Relaxed structures: Ca2ZnGeSi2

In Ca2ZnGeSi2, one Zn atom in 4 was replaced by Mg or Al. All runs used one cell of 24 atoms, in which the atoms and the lattice relaxed.

Ca2ZnGeSi2 (Pmm2), relaxed in PBE (VASP):
{"group": "Pmm2", "cell": {"a": 4.241, "b": 4.332, "c": 7.052}, "sites": [["Ca", "1a", 0, 0, 0.5065], ["Ca", "1c", 0.5, 0, 0.9949], ["Ge", "1d", 0.5, 0.5, 0.6658], ["Si", "1b", 0, 0.5, 0.8355], ["Si", "1d", 0.5, 0.5, 0.3242], ["Zn", "1b", 0, 0.5, 0.1732]]}

Mg substituting for Zn in Ca2ZnGeSi2 (Pmm2), 1 in 4, relaxed in PBE (VASP):
24
Lattice="8.6342 0 0 0 -8.6473 0 -4.3171 -4.3237 -7.0976" pbc="T T T"
Ca -2.205 -8.657 -7.043
Ca 2.205 -8.657 -7.043
Ca -2.205 -4.314 -7.043
Ca 2.205 -4.314 -7.043
Si 0 -10.809 -5.945
Si 4.317 -10.809 -5.912
Si 4.317 -6.485 -5.912
Si 0 -6.485 -5.799
Ge -2.133 -10.809 -4.762
Ge 2.133 -10.809 -4.762
Ge -2.164 -6.485 -4.704
Ge 2.164 -6.485 -4.704
Ca 4.317 -8.632 -3.65
Ca 4.317 -4.339 -3.65
Ca 0 -8.659 -3.597
Ca 0 -4.312 -3.597
Si 2.083 -2.162 -2.359
Si 6.551 -2.162 -2.359
Si 2.163 -6.485 -2.29
Si 6.471 -6.485 -2.29
Zn 0 -6.485 -1.234
Zn 4.317 -6.485 -1.233
Zn 0 -2.162 -1.218
Mg 4.317 -2.162 -1.217

Al substituting for Zn in Ca2ZnGeSi2 (Pmm2), 1 in 4, relaxed in PBE (VASP):
24
Lattice="8.5033 0 0 0 -8.6656 0 -4.2516 -4.3328 -7.0704" pbc="T T T"
Ca -2.127 -8.674 -7.023
Ca 2.127 -8.674 -7.023
Ca -2.127 -4.325 -7.023
Ca 2.127 -4.325 -7.023
Si 0 -10.832 -5.902
Si 4.252 -10.832 -5.912
Si 0 -6.499 -5.869
Si 4.252 -6.499 -5.9
Ge -2.134 -10.832 -4.717
Ge 2.134 -10.832 -4.717
Ge -2.14 -6.499 -4.707
Ge 2.14 -6.499 -4.707
Ca 0 -8.66 -3.59
Ca 4.252 -8.65 -3.6
Ca 0 -4.339 -3.59
Ca 4.252 -4.348 -3.6
Si 2.126 -6.499 -2.294
Si 6.377 -6.499 -2.294
Si 2.097 -2.166 -2.311
Si 6.407 -2.166 -2.311
Zn 0 -6.499 -1.23
Zn 4.252 -6.499 -1.225
Zn 0 -2.166 -1.202
Al 4.252 -2.166 -1.217
